Relaxed structures: Ta3Te4

Films of Ta3Te4 with (0001) faces were cut to different thicknesses. Each has the bulk's composition, and bare surfaces. The in-plane lattice was held at the bulk's, and all atoms relaxed.

The (0001) surface of Ta3Te4 (P63/m), 3.6 Å film, relaxed in r2SCAN:
14
Lattice="10.7832 0 0 -5.3916 9.3385 0 0 0 14.7821" pbc="T T F"
Te 5.392 3.113 4.86
Te -1.069 3.65 6.362
Te 2.765 6.588 6.362
Te -1.696 8.439 6.362
Ta 4.809 1.645 7.117
Ta 6.954 3.342 7.117
Ta 4.412 4.351 7.117
Ta 0.979 4.987 7.665
Ta -1.562 5.997 7.665
Ta 0.583 7.693 7.665
Te 7.087 0.9 8.42
Te 2.627 2.751 8.42
Te 6.46 5.688 8.42
Te 0 6.226 9.922

The (0001) surface of Ta3Te4 (P63/m), 3.6 Å film, relaxed in PBEsol:
14
Lattice="10.6666 0 0 -5.3333 9.2375 0 0 0 14.7821" pbc="T T F"
Te 5.333 3.079 4.871
Te -1.027 3.531 6.461
Te 2.789 6.583 6.461
Te -1.762 8.361 6.461
Ta 4.787 1.588 7.108
Ta 6.898 3.351 7.108
Ta 4.316 4.298 7.108
Ta 1.018 4.94 7.675
Ta -1.564 5.886 7.675
Ta 0.547 7.649 7.675
Te 7.096 0.876 8.321
Te 2.544 2.655 8.321
Te 6.36 5.707 8.321
Te 0 6.158 9.911

The (0001) surface of Ta3Te4 (P63/m), 5.3 Å film, relaxed in r2SCAN:
21
Lattice="10.7832 0 0 -5.3916 9.3385 0 0 0 16.5641" pbc="T T F"
Te -1.391 3.684 6.119
Te 2.897 6.292 6.119
Te -1.505 8.701 6.119
Te 5.392 3.113 6.373
Ta 1.316 4.213 6.97
Ta -2.401 6.093 6.97
Ta 1.085 8.371 6.97
Te 7.959 0.88 8.282
Ta 5.001 1.024 8.282
Te 2.174 2.006 8.282
Ta 7.396 3.819 8.282
Ta 3.777 4.496 8.282
Te 0 6.226 8.282
Te 6.042 6.453 8.282
Ta 1.316 4.213 9.595
Ta -2.401 6.093 9.595
Ta 1.085 8.371 9.595
Te 5.392 3.113 10.191
Te -1.391 3.684 10.445
Te 2.897 6.292 10.445
Te -1.505 8.701 10.445

The (0001) surface of Ta3Te4 (P63/m), 5.3 Å film, relaxed in PBEsol:
21
Lattice="10.6666 0 0 -5.3333 9.2375 0 0 0 16.5641" pbc="T T F"
Te -1.403 3.622 6.177
Te 2.898 6.212 6.177
Te -1.495 8.641 6.177
Te 5.333 3.079 6.346
Ta 1.275 4.156 6.977
Ta -2.372 6.055 6.977
Ta 1.097 8.264 6.977
Te 7.864 0.903 8.282
Ta 4.961 1.059 8.282
Te 2.183 1.975 8.282
Ta 7.268 3.767 8.282
Ta 3.77 4.411 8.282
Te 0 6.158 8.282
Te 5.952 6.359 8.282
Ta 1.275 4.156 9.587
Ta -2.372 6.055 9.587
Ta 1.097 8.264 9.587
Te 5.333 3.079 10.218
Te -1.403 3.622 10.387
Te 2.898 6.212 10.387
Te -1.495 8.641 10.387

The (0001) surface of Ta3Te4 (P63/m), 7.1 Å film, relaxed in r2SCAN:
28
Lattice="10.7832 0 0 -5.3916 9.3385 0 0 0 18.3462" pbc="T T F"
Te -1.142 3.531 5.996
Te 2.905 6.584 5.996
Te -1.763 8.562 5.996
Te 5.392 3.113 6.205
Ta 1.085 4.877 7.026
Ta -1.71 5.961 7.026
Ta 0.626 7.839 7.026
Te 7.534 0.55 8.139
Te 2.102 2.539 8.139
Te 6.54 6.249 8.139
Ta 4.721 0.789 8.197
Ta 7.739 3.694 8.197
Ta 3.715 4.855 8.197
Te 0 6.226 9.03
Te 5.392 3.113 9.316
Ta 1.677 4.483 10.149
Ta -2.348 5.645 10.149
Ta 0.671 8.549 10.149
Te -1.148 3.09 10.208
Te 3.29 6.799 10.208
Te -2.142 8.788 10.208
Ta 4.766 1.499 11.32
Ta 7.102 3.378 11.32
Ta 4.307 4.462 11.32
Te 0 6.226 12.141
Te 7.154 0.777 12.351
Te 2.487 2.755 12.351
Te 6.534 5.807 12.351

The (0001) surface of Ta3Te4 (P63/m), 7.1 Å film, relaxed in PBEsol:
28
Lattice="10.6666 0 0 -5.3333 9.2375 0 0 0 18.3462" pbc="T T F"
Te -1.105 3.381 6.138
Te 2.958 6.59 6.138
Te -1.853 8.504 6.138
Te 5.333 3.079 6.283
Ta 1.146 4.795 6.97
Ta -1.754 5.848 6.97
Ta 0.608 7.833 6.97
Te 7.444 0.583 8.162
Ta 4.65 0.842 8.211
Te 2.117 2.499 8.162
Ta 7.612 3.606 8.211
Ta 3.737 4.789 8.211
Te 6.439 6.155 8.162
Te 0 6.158 8.873
Te 5.333 3.079 9.474
Ta 1.596 4.448 10.136
Ta -2.279 5.631 10.136
Ta 0.683 8.396 10.136
Te -1.106 3.083 10.184
Te 3.217 6.738 10.184
Te -2.111 8.654 10.184
Ta 4.725 1.405 11.376
Ta 7.087 3.39 11.376
Ta 4.187 4.443 11.376
Te 0 6.158 12.063
Te 7.186 0.733 12.208
Te 2.375 2.647 12.208
Te 6.438 5.857 12.208

The (0001) surface of Ta3Te4 (P63/m), 8.9 Å film, relaxed in r2SCAN:
35
Lattice="10.7832 0 0 -5.3916 9.3385 0 0 0 20.1283" pbc="T T F"
Te -1.312 3.651 6.018
Te 2.886 6.377 6.018
Te -1.574 8.65 6.018
Te 5.392 3.113 6.326
Ta 1.285 4.455 7.05
Ta -2.176 5.998 7.05
Ta 0.891 8.223 7.05
Te 7.811 0.748 8.189
Ta 4.957 0.988 8.239
Te 2.134 2.2 8.189
Ta 7.449 3.799 8.239
Ta 3.768 4.552 8.239
Te 6.23 6.39 8.189
Te 0 6.226 8.538
Te 5.392 3.113 10.064
Te -1.268 3.324 10.064
Ta 1.473 4.27 10.064
Ta -2.43 5.927 10.064
Te 3.147 6.578 10.064
Ta 0.957 8.479 10.064
Te -1.879 8.774 10.064
Te 0 6.226 11.591
Te 7.811 0.748 11.939
Ta 4.957 0.988 11.889
Te 2.134 2.2 11.939
Ta 7.449 3.799 11.889
Ta 3.768 4.552 11.889
Te 6.23 6.39 11.939
Ta 1.285 4.455 13.078
Ta -2.176 5.998 13.078
Ta 0.891 8.223 13.078
Te 5.392 3.113 13.802
Te -1.312 3.651 14.11
Te 2.886 6.377 14.11
Te -1.574 8.65 14.11

The (0001) surface of Ta3Te4 (P63/m), 8.9 Å film, relaxed in PBEsol:
35
Lattice="10.6666 0 0 -5.3333 9.2375 0 0 0 20.1283" pbc="T T F"
Te -1.291 3.541 6.133
Te 2.912 6.349 6.133
Te -1.621 8.585 6.133
Te 5.333 3.079 6.343
Ta 1.259 4.423 7.052
Ta -2.132 5.935 7.052
Ta 0.873 8.116 7.052
Te 7.703 0.755 8.21
Te 2.135 2.189 8.21
Te 6.161 6.294 8.21
Ta 4.873 1.006 8.269
Ta 7.359 3.717 8.269
Ta 3.768 4.514 8.269
Te 0 6.158 8.563
Te 5.333 3.079 10.064
Te -1.227 3.263 10.064
Ta 1.459 4.242 10.064
Ta -2.389 5.853 10.064
Te 3.12 6.544 10.064
Ta 0.93 8.38 10.064
Te -1.894 8.668 10.064
Te 0 6.158 11.565
Te 7.703 0.755 11.919
Ta 4.873 1.006 11.859
Te 2.135 2.189 11.919
Ta 7.359 3.717 11.859
Ta 3.768 4.514 11.859
Te 6.161 6.294 11.919
Ta 1.259 4.423 13.076
Ta -2.132 5.935 13.076
Ta 0.873 8.116 13.076
Te 5.333 3.079 13.785
Te -1.291 3.541 13.995
Te 2.912 6.349 13.995
Te -1.621 8.585 13.995
